Orthorhombic La2RhNi2 from first principles

This crystal was derived from La2IrNi2 (Immm) by replacing Ir by Rh.

The geometry is from r2SCAN (our DFT code, 500 eV cutoff) under symmetry constraints. Values from PBEsol (our DFT code) follow a separate relaxation.

Computing times, on virtual CPUs of a shared AMD EPYC server
Method | k-points | One run
r2SCAN (our DFT code) | 11×11×11 | 2.1 min on 1 CPU
PBEsol (our DFT code) | 11×11×11 | 69 s on 1 CPU
r2SCAN+rVV10 (our DFT code) | 11×11×11 | 76 s on 1 CPU
HSE06 (our DFT code) | 9×9×9 | 63 s on 8 CPUs
One run is the wall time to compute the 5-atom cell from scratch, at fixed geometry with those k-points, plus any analysis of its bands, orbitals and charges, which differs between methods.

The properties listed below are for a state with no moment on Ni. The plasma energy is the unscreened one, from the bands' slopes on the Fermi surface, which was sampled on a fine grid of its own, and not on the k-mesh. It is not the plasmon's energy, which is shifted by transitions between bands. Among metals that have been measured, Drude fits to optical data mostly come within 10% of such values for simple and noble metals. They are up to about 40% lower for transition metals and their compounds, and lower still for strongly correlated ones. The mean over directions is a root mean square. The resistivity is only the part that phonons cause in a perfect, ordered crystal, by the Boltzmann equation with harmonic phonons and no thermal expansion. In tests, half of 74 compounds measured 1.1 to 2 times r2SCAN's value, or 1.2 to 2.1 times PBEsol's, in part from their defects. A quarter measured more, carbides often several times as much, and a few about a third less than was computed. With a mean free path under about 3 nm a real metal's resistivity begins to saturate. That is left out, and may be why PBEsol puts titanium's and vanadium's about 25% high. The mean over directions is the inverse of the mean conductivity, and is near a polycrystal's value.

{"space_group": "Immm (No. 71)", "abc_angstrom": [4.659, 4.922, 8.523], "angles": [90, 90, 90], "sites": [["Ni", "4g", 0, 0.2456, 0], ["La", "4i", 0, 0, 0.3056], ["Rh", "2b", 0.5, 0, 0]]}

At 0 K, r2SCAN finds an imaginary vibration in a supercell of 320 atoms, which may only come from too few k-points, though PBEsol finds no imaginary vibration in a supercell of 320 atoms.

Formation energy (eV/atom): r2SCAN gives −0.444, PBEsol gives −0.439
Volume per atom (Å³): r2SCAN gives 19.54, PBEsol gives 18.89
Resistivity from phonons at 300 K (mean over directions), in μΩ cm: PBEsol gives 75.1
Drude plasma energy (mean over directions), in eV: r2SCAN gives 3.34, PBEsol gives 3.40

It has no band gap in r2SCAN. It has none in HSE06 either. LDA in the program GPAW has no result, as it didn't converge within the allowed steps.